Relaxed structures: Cr3W6Mo2

In Cr3W6Mo2, every Mo atom was replaced by Ta or Re. Each began in the structure of Cr3W6Mo2, and the atoms and the lattice relaxed within its symmetry.

Cr3W6Mo2 (C2/m), relaxed in HISS:
{"group": "C2/m", "cell": {"a": 27.608, "b": 4.331, "c": 2.694, "beta": 93.66}, "sites": [["Cr", "2a", 0, 0, 0], ["Cr", "4i", 0.1821, 0, 0.4537], ["Mo", "4i", 0.0443, 0.5, 0.3561], ["W", "4i", 0.0906, 0, 0.7249], ["W", "4i", 0.1377, 0.5, 0.1058], ["W", "4i", 0.2277, 0.5, 0.8016]]}

Cr3W6Ta2 (C2/m), relaxed in PBEsol:
{"group": "C2/m", "cell": {"a": 27.941, "b": 4.344, "c": 2.711, "beta": 94.02}, "sites": [["Cr", "2a", 0, 0, 0], ["Cr", "4i", 0.184, 0, 0.4543], ["Ta", "4i", 0.0459, 0.5, 0.3483], ["W", "4i", 0.0938, 0, 0.726], ["W", "4i", 0.1395, 0.5, 0.0902], ["W", "4i", 0.228, 0.5, 0.8079]]}

Cr3W6Ta2 (C2/m), relaxed in HSE06:
{"group": "C2/m", "cell": {"a": 28.064, "b": 4.347, "c": 2.728, "beta": 94.18}, "sites": [["Cr", "2a", 0, 0, 0], ["Cr", "4i", 0.1841, 0, 0.4533], ["Ta", "4i", 0.0457, 0.5, 0.3365], ["W", "4i", 0.0944, 0, 0.7249], ["W", "4i", 0.1397, 0.5, 0.0874], ["W", "4i", 0.2278, 0.5, 0.8001]]}

Cr3W6Ta2 (C2/m), relaxed in HISS:
{"group": "C2/m", "cell": {"a": 27.955, "b": 4.327, "c": 2.745, "beta": 94.08}, "sites": [["Cr", "2a", 0, 0, 0], ["Cr", "4i", 0.184, 0, 0.455], ["Ta", "4i", 0.0456, 0.5, 0.3318], ["W", "4i", 0.0945, 0, 0.7285], ["W", "4i", 0.1397, 0.5, 0.0912], ["W", "4i", 0.2278, 0.5, 0.7971]]}

Cr3W6Re2 (C2/m), relaxed in PBEsol:
{"group": "C2/m", "cell": {"a": 27.55, "b": 4.313, "c": 2.675, "beta": 93.83}, "sites": [["Cr", "2a", 0, 0, 0], ["Cr", "4i", 0.1818, 0, 0.4538], ["Re", "4i", 0.0442, 0.5, 0.3605], ["W", "4i", 0.0899, 0, 0.7295], ["W", "4i", 0.1374, 0.5, 0.099], ["W", "4i", 0.2276, 0.5, 0.8096]]}

Cr3W6Re2 (C2/m), relaxed in HSE06:
{"group": "C2/m", "cell": {"a": 27.587, "b": 4.329, "c": 2.682, "beta": 93.84}, "sites": [["Cr", "2a", 0, 0, 0], ["Cr", "4i", 0.1817, 0, 0.4525], ["Re", "4i", 0.0441, 0.5, 0.3551], ["W", "4i", 0.0897, 0, 0.7263], ["W", "4i", 0.1373, 0.5, 0.1011], ["W", "4i", 0.2275, 0.5, 0.8038]]}

Cr3W6Re2 (C2/m), relaxed in HISS:
{"group": "C2/m", "cell": {"a": 27.546, "b": 4.316, "c": 2.682, "beta": 93.86}, "sites": [["Cr", "2a", 0, 0, 0], ["Cr", "4i", 0.1816, 0, 0.453], ["Re", "4i", 0.0441, 0.5, 0.3544], ["W", "4i", 0.0897, 0, 0.7246], ["W", "4i", 0.1373, 0.5, 0.1032], ["W", "4i", 0.2275, 0.5, 0.7999]]}
